Relaxed structures: CsAgPbF6

The amount of Ga in CsAgPbF6 was varied, by putting it in place of one Pb atom in cells of 54 and 36 atoms. In each cell the atoms and the lattice relaxed.

CsAgPbF6 (P312), relaxed in GAM (VASP):
{"group": "P312", "cell": {"a": 6.302, "c": 6.122}, "sites": [["Ag", "1d", "1/3", "2/3", 0.5], ["Cs", "1a", 0, 0, 0], ["F", "6l", 0.3992, 0.0481, 0.6949], ["Pb", "1f", "2/3", "1/3", 0.5]]}

Ga substituting for Pb in CsAgPbF6 (P312), 16.7% Ga, spin-polarized, relaxed in r2SCAN (our DFT code):
{"group": "R32", "cell": {"a": 10.469, "c": 37.415}, "sites": [["Ag", "9d", 0, 0.6704, 0], ["Ag", "9e", 0, 0.689, 0.5], ["Cs", "18f", 0.0004, 0.3471, 0.0853], ["F", "18f", 0.061, 0.8741, 0.8028], ["F", "18f", 0.0787, 0.9059, 0.4711], ["F", "18f", 0.0816, 0.895, 0.3021], ["F", "18f", 0.0851, 0.8973, 0.6339], ["F", "18f", 0.0899, 0.9013, 0.9683], ["F", "18f", 0.0937, 0.189, 0.1344], ["Ga", "3b", 0, 0, 0.5], ["Pb", "3a", 0, 0, 0], ["Pb", "6c", 0, 0, 0.1654], ["Pb", "6c", 0, 0, 0.3343]]}

Ga substituting for Pb in CsAgPbF6 (P312), 16.7% Ga, spin-polarized, relaxed in PBEsol (our DFT code):
{"group": "R32", "cell": {"a": 10.439, "c": 37.233}, "sites": [["Ag", "9d", 0, 0.6885, 0], ["Ag", "9e", 0, 0.6703, 0.5], ["Cs", "18f", 0.0007, 0.3473, 0.5854], ["F", "18f", 0.0619, 0.8735, 0.303], ["F", "18f", 0.0788, 0.9047, 0.9708], ["F", "18f", 0.0811, 0.8928, 0.8018], ["F", "18f", 0.0861, 0.8968, 0.1337], ["F", "18f", 0.0894, 0.8991, 0.468], ["F", "18f", 0.0943, 0.1904, 0.6336], ["Ga", "3a", 0, 0, 0], ["Pb", "3b", 0, 0, 0.5], ["Pb", "6c", 0, 0, 0.1657], ["Pb", "6c", 0, 0, 0.3351]]}

Ga substituting for Pb in CsAgPbF6 (P312), 16.7% Ga, spin-polarized, relaxed in GAM (VASP):
{"group": "R32", "cell": {"a": 10.731, "c": 37.057}, "sites": [["Ag", "9d", 0, 0.6879, 0], ["Ag", "9e", 0, 0.6695, 0.5], ["Cs", "18f", 0.0008, 0.345, 0.5852], ["F", "18f", 0.064, 0.8781, 0.3016], ["F", "18f", 0.0777, 0.9054, 0.9702], ["F", "18f", 0.0821, 0.8965, 0.8014], ["F", "18f", 0.0853, 0.8988, 0.1336], ["F", "18f", 0.0884, 0.9013, 0.4676], ["F", "18f", 0.0925, 0.1876, 0.6343], ["Ga", "3a", 0, 0, 0], ["Pb", "3b", 0, 0, 0.5], ["Pb", "6c", 0, 0, 0.1659], ["Pb", "6c", 0, 0, 0.334]]}

Ga substituting for Pb in CsAgPbF6 (P312), 16.7% Ga, spin-polarized, relaxed in HSE06 (our DFT code):
{"group": "R32", "cell": {"a": 10.604, "c": 37.546}, "sites": [["Ag", "9d", 0, 0.6696, 0], ["Ag", "9e", 0, 0.6907, 0.5], ["Cs", "18f", 0.0016, 0.3458, 0.0846], ["F", "18f", 0.0595, 0.8755, 0.8039], ["F", "18f", 0.077, 0.9054, 0.4713], ["F", "18f", 0.0821, 0.8985, 0.3021], ["F", "18f", 0.0843, 0.9, 0.6346], ["F", "18f", 0.0878, 0.9028, 0.9685], ["F", "18f", 0.0903, 0.1862, 0.1343], ["Ga", "3b", 0, 0, 0.5], ["Pb", "3a", 0, 0, 0], ["Pb", "6c", 0, 0, 0.1648], ["Pb", "6c", 0, 0, 0.3339]]}

Ga substituting for Pb in CsAgPbF6 (P312), 25% Ga, spin-polarized, relaxed in r2SCAN (our DFT code):
36
Lattice="-6.0334 0 6.1776 6.02 0 6.2561 -6.0267 10.3089 -0.0393" pbc="T T T"
F -5.058 8.141 1.713
F -2.126 0.284 2.03
F -1.854 3.193 1.999
Pb -3.017 1.834 3.089
Ag 0.207 3.333 3.112
Pb -5.938 6.857 3.074
Ag -3.017 8.832 3.089
F -3.907 0.284 4.148
F 2.262 0.327 4.194
F 2.151 3.032 4.21
F -4.179 3.193 4.178
F -0.769 5.2 4.191
F -4.159 7.128 4.163
F -6.846 8.381 4.16
F -6.57 5.443 4.447
F -1.514 2.039 4.496
F -0.975 8.141 4.465
Cs -6.033 0.137 6.178
Cs -0.007 0.149 6.217
Cs -3.036 5.046 6.228
Cs 3.022 5.046 6.206
F 1.501 2.039 7.937
F -5.497 5.443 7.908
F -2.275 0.327 8.24
F -4.564 1.798 8.196
F -2.165 3.032 8.224
F 0.756 5.2 8.242
F -1.698 6.813 8.25
F -7.907 7.128 8.192
F -5.221 8.381 8.195
Ga -3.023 1.726 9.306
Ag -0.221 3.333 9.321
Pb -6.129 6.857 9.281
Ag -3.023 8.57 9.306
F -1.483 1.798 10.415
F -4.349 6.813 10.361

Ga substituting for Pb in CsAgPbF6 (P312), 25% Ga, spin-polarized, relaxed in PBEsol (our DFT code):
36
Lattice="-6.0118 0 6.1599 5.9894 0 6.2294 -6.0006 10.3037 -0.0348" pbc="T T T"
F -5.049 8.154 1.703
F -1.844 3.187 1.986
Pb -3.006 1.811 3.08
Ag 0.199 3.34 3.097
Pb -5.934 6.86 3.064
Ag -3.006 8.824 3.08
F -3.881 0.258 4.166
F 2.251 0.327 4.188
F 2.127 3.046 4.199
F -4.168 3.187 4.174
F -0.747 5.185 4.186
F -4.148 7.121 4.158
F -6.85 8.381 4.168
F -6.592 5.44 4.432
F -1.484 2.005 4.481
F -0.963 8.154 4.457
Cs -6.012 0.133 6.16
Cs -0.011 0.125 6.195
Cs -3.014 5.044 6.204
Cs 2.992 5.044 6.186
F 1.462 2.005 7.909
F -5.432 5.44 7.888
F -2.274 0.327 8.202
F 3.858 0.258 8.223
F -4.569 1.819 8.161
F -2.15 3.046 8.19
F 0.725 5.185 8.203
F -1.722 6.837 8.188
F -7.875 7.121 8.161
F -5.174 8.381 8.151
Ga -3.017 1.729 9.275
Ag -0.221 3.34 9.292
Pb -6.09 6.86 9.256
Ag -3.017 8.571 9.275
F -1.465 1.819 10.389
F -4.313 6.837 10.361

Ga substituting for Pb in CsAgPbF6 (P312), 25% Ga, spin-polarized, relaxed in GAM (VASP):
36
Lattice="-6.173 0 6.1557 6.1407 0 6.2157 -6.1568 10.6011 -0.03" pbc="T T T"
F -5.201 8.406 1.73
F -1.945 3.268 1.969
Pb -3.087 1.861 3.078
Ag 0.193 3.44 3.097
Pb -6.095 7.057 3.069
Ag -3.086 9.069 3.078
F -3.976 0.298 4.176
F 2.316 0.351 4.199
F 2.188 3.119 4.209
F -4.228 3.268 4.186
F -0.771 5.39 4.208
F -4.298 7.288 4.184
F -7.018 8.579 4.203
F -6.791 5.596 4.412
F -0.972 8.406 4.425
F -1.514 2.03 4.46
Cs -6.173 0.123 6.156
Cs -0.016 0.114 6.186
Cs -3.095 5.21 6.195
Cs 3.063 5.21 6.177
F 1.482 2.03 7.911
F -5.555 5.596 7.9
F -4.685 1.871 8.136
F -8.048 7.288 8.128
F -5.328 8.579 8.108
F 3.944 0.298 8.195
F -2.349 0.351 8.173
F -2.221 3.119 8.162
F 0.738 5.39 8.163
F -1.741 7.048 8.156
Pb -6.251 7.057 9.243
Ga -3.103 1.777 9.264
Ag -0.225 3.44 9.274
Ag -3.103 8.828 9.264
F -1.521 1.871 10.391
F -4.465 7.048 10.371

Ga substituting for Pb in CsAgPbF6 (P312), 25% Ga, spin-polarized, relaxed in r2SCAN+rVV10 (our DFT code):
36
Lattice="-6.0155 0 6.0328 6.0219 0 6.1288 -6.0187 10.2154 -0.048" pbc="T T T"
F -5.029 8.056 1.633
F -1.821 3.165 1.929
F -2.084 0.271 2.004
Pb -3.008 1.829 3.016
Pb -5.909 6.787 3.004
Ag -3.008 8.751 3.016
Ag 0.207 3.289 3.05
F -3.931 0.271 4.029
F 2.246 0.323 4.12
F 2.143 3.017 4.139
F -4.194 3.165 4.104
F -0.788 5.14 4.118
F -4.135 7.07 4.097
F -6.825 8.315 4.072
F -6.505 5.377 4.391
F -0.986 8.056 4.4
F -1.543 2.066 4.454
Cs -6.016 0.137 6.033
Cs 0.003 0.176 6.081
Cs -3.044 5.009 6.091
F 1.55 2.066 7.707
F -5.526 5.377 7.675
F -2.24 0.323 8.041
F -4.527 1.787 7.971
F -2.136 3.017 8.022
F 0.794 5.14 8.043
F -7.896 7.07 7.969
F -5.206 8.315 7.993
F -1.677 6.72 8.075
Ga -3.005 1.717 9.097
Ag -0.201 3.289 9.111
Pb -6.122 6.787 9.061
Ag -3.005 8.474 9.097
F -4.332 6.72 10.119
F -1.482 1.787 10.223
Cs -2.965 5.009 12.104
